CaMnRuSi2 (I-4m2)

The starting structure is a calculated one from the Alexandria database (agm005018309).

How was it computed?
The geometry is from r2SCAN (our DFT code, 500 eV cutoff) under symmetry constraints. Single-point runs followed with the hybrid HSE06 (our DFT code). Values from PBEsol (our DFT code) follow a separate relaxation.

Computing times, on virtual CPUs of a shared AMD EPYC server
Method | k-points | One run
r2SCAN (our DFT code) | 10×10×10 | 1.7 min on 1 CPU
r2SCAN (VASP) | 10×10×10 | not given
PBEsol (our DFT code) | 10×10×10 | 61 s on 1 CPU
r2SCAN (our DFT code, second run) | 10×10×10 | 58 s on 1 CPU
HSE06 (our DFT code) | 10×10×10 | 69 s on 12 CPUs
HISS (our DFT code) | 10×10×10 | 80 s on 12 CPUs
PBEsol+DMFT (w2dynamics) | 10×10×10 | not given
One run is the wall time to compute the 5-atom cell from scratch, at fixed geometry with those k-points, plus any analysis of its bands, orbitals and charges, which differs between methods. DMFT's k-points and times are for primitive cells, which can have fewer atoms, and one run covers its bands and all the iterations of its loop.

r2SCAN tends to overstate a metal's moments. The formation energy's elemental references include antiferromagnetic fcc Mn. HSE06 tends to make a metal's bands too wide and its moments too large, so a GGA is often nearer to measurement. The density of states is a broadened average over interpolated bands, and can be 20% or more from the value at the Fermi level itself. Bulk CaMnRuSi2 was computed with parallel spins. At its relaxed geometry under PBEsol, the lower of two antiparallel starts ends about 30 meV per magnetic atom higher, and no other order was tried. That test may not hold for r2SCAN, which finds much larger moments.

Where are the atoms?
The crystal is tetragonal (I-4m2). Its primitive cell in fractional coordinates:
a, b, c = 4.006, 4.006, 5.931 Å; α, β, γ = 70.26°, 70.26°, 90°
Si 0.6222 0.6222 0.7556
Si 0.3778 0.3778 0.2444
Ca 0 0 0
Mn 0.75 0.25 0.5
Ru 0.25 0.75 0.5

What does the calculation predict?
Formation energy (eV/atom): r2SCAN gives −0.635, PBEsol gives −0.580
Spin moment per atom (μB): r2SCAN gives 0.55, HSE06 gives 0.61, PBEsol gives 0.46
Volume per atom (Å³): r2SCAN gives 16.72, PBEsol gives 16.15
Bulk modulus (GPa): PBEsol gives 120
Density of states at E_F (states/eV per atom): r2SCAN gives 0.42, HSE06 gives 0.30, PBEsol gives 0.46

It has no band gap in r2SCAN. It has none in HSE06 or HISS either. Dynamical mean-field theory (PBEsol+DMFT in w2dynamics; U = 6 eV and J = 0.76 eV on Mn d; U = 4.7 eV and J = 0.62 eV on Ru d) describes the paramagnet at 600 K. Such results depend on U and J. The paramagnet is a bad metal, in which d electrons of Mn scatter too strongly to form quasiparticles, so it has no mass enhancement. It has unscreened d moments of up to 2.6 μB.

What is known of its stability?
At 0 K, PBEsol finds no imaginary vibration at the zone centre.